Relaxed structures: BaRu2As2

In BaRu2As2, every As atom was replaced by P or Bi. Each began in the structure of BaRu2As2, and the atoms and the lattice relaxed within its symmetry.

BaRu2As2 (I4/mmm), relaxed in PBE (VASP):
{"group": "I4/mmm", "cell": {"a": 4.195, "c": 12.332}, "sites": [["As", "4e", 0, 0, 0.3507], ["Ba", "2a", 0, 0, 0], ["Ru", "4d", 0, 0.5, 0.25]]}

BaRu2As2 (I4/mmm), relaxed in revPBE (SIESTA):
{"group": "I4/mmm", "cell": {"a": 4.248, "c": 12.4}, "sites": [["As", "4e", 0, 0, 0.3524], ["Ba", "2a", 0, 0, 0], ["Ru", "4d", 0, 0.5, 0.25]]}

BaRu2P2 (I4/mmm), relaxed in PBE (VASP):
{"group": "I4/mmm", "cell": {"a": 4.056, "c": 12.191}, "sites": [["Ba", "2a", 0, 0, 0], ["P", "4e", 0, 0, 0.3436], ["Ru", "4d", 0, 0.5, 0.25]]}

BaRu2P2 (I4/mmm), relaxed in revPBE (SIESTA):
{"group": "I4/mmm", "cell": {"a": 4.093, "c": 12.239}, "sites": [["Ba", "2a", 0, 0, 0], ["P", "4e", 0, 0, 0.3444], ["Ru", "4d", 0, 0.5, 0.25]]}

BaRu2Bi2 (I4/mmm), relaxed in revPBE (SIESTA):
{"group": "I4/mmm", "cell": {"a": 4.694, "c": 12.484}, "sites": [["Ba", "2a", 0, 0, 0], ["Bi", "4e", 0, 0, 0.3609], ["Ru", "4d", 0, 0.5, 0.25]]}

BaRu2P2 (I4/mmm), held on the lattice of BaRu2As2, relaxed in PBE (VASP):
{"group": "I4/mmm", "cell": {"a": 4.195, "c": 12.332}, "sites": [["Ba", "2a", 0, 0, 0], ["P", "4e", 0, 0, 0.3386], ["Ru", "4d", 0, 0.5, 0.25]]}

BaRu2P2 (I4/mmm), held on the lattice of BaRu2As2, relaxed in revPBE (SIESTA):
{"group": "I4/mmm", "cell": {"a": 4.248, "c": 12.399}, "sites": [["Ba", "2a", 0, 0, 0], ["P", "4e", 0, 0, 0.3391], ["Ru", "4d", 0, 0.5, 0.25]]}
